Relaxed structures: NiPt

In NiPt, one Pt atom in 16 was replaced by Pd or Au. All runs used one cell of 32 atoms, in which the atoms and the lattice relaxed.

Pd substituting for Pt in NiPt (P4/mmm), 1 in 16, spin-polarized, relaxed in PBEsol (VASP):
{"group": "I4/mmm", "cell": {"a": 7.583, "c": 14.257}, "sites": [["Ni", "16n", 0, 0.25, 0.3748], ["Ni", "16n", 0, 0.2508, 0.1249], ["Pd", "2a", 0, 0, 0], ["Pt", "2b", 0, 0, 0.5], ["Pt", "4c", 0, 0.5, 0], ["Pt", "4d", 0, 0.5, 0.25], ["Pt", "4e", 0, 0, 0.2491], ["Pt", "8f", 0.25, 0.25, 0.25], ["Pt", "8h", 0.2499, 0.2499, 0]]}

Au substituting for Pt in NiPt (P4/mmm), 1 in 16, spin-polarized, relaxed in PBEsol (VASP):
{"group": "I4/mmm", "cell": {"a": 7.599, "c": 14.271}, "sites": [["Au", "2a", 0, 0, 0], ["Ni", "16n", 0, 0.2499, 0.3743], ["Ni", "16n", 0, 0.2534, 0.1256], ["Pt", "2b", 0, 0, 0.5], ["Pt", "4c", 0, 0.5, 0], ["Pt", "4d", 0, 0.5, 0.25], ["Pt", "4e", 0, 0, 0.2488], ["Pt", "8f", 0.25, 0.25, 0.25], ["Pt", "8h", 0.2479, 0.2479, 0.5]]}
